Relaxed structures: UCuAs2

In UCuAs2, every As atom was replaced by P or Bi. Each began in the structure of UCuAs2, and the atoms and the lattice relaxed within its symmetry.

UCuP2 (P4/nmm), spin-polarized, relaxed in OFR2 (VASP):
{"group": "P4/nmm", "origin": 2, "cell": {"a": 3.725, "c": 9.504}, "sites": [["Cu", "2b", 0.25, 0.75, 0.5], ["P", "2a", 0.25, 0.75, 0], ["P", "2c", 0.25, 0.25, 0.3427], ["U", "2c", 0.25, 0.25, 0.7738]]}

UCuBi2 (P4/nmm), spin-polarized, not the ground state, relaxed in PBEsol (our DFT code):
{"group": "P4/nmm", "origin": 2, "cell": {"a": 4.501, "c": 9.221}, "sites": [["Bi", "2a", 0.25, 0.75, 0], ["Bi", "2c", 0.25, 0.25, 0.3263], ["Cu", "2b", 0.25, 0.75, 0.5], ["U", "2c", 0.25, 0.25, 0.7293]]}

UCuBi2 (P4/nmm), spin-polarized, not the ground state, relaxed in r2SCAN (our DFT code):
{"group": "P4/nmm", "origin": 2, "cell": {"a": 4.526, "c": 9.786}, "sites": [["Bi", "2a", 0.25, 0.75, 0], ["Bi", "2c", 0.25, 0.25, 0.3377], ["Cu", "2b", 0.25, 0.75, 0.5], ["U", "2c", 0.25, 0.25, 0.7378]]}
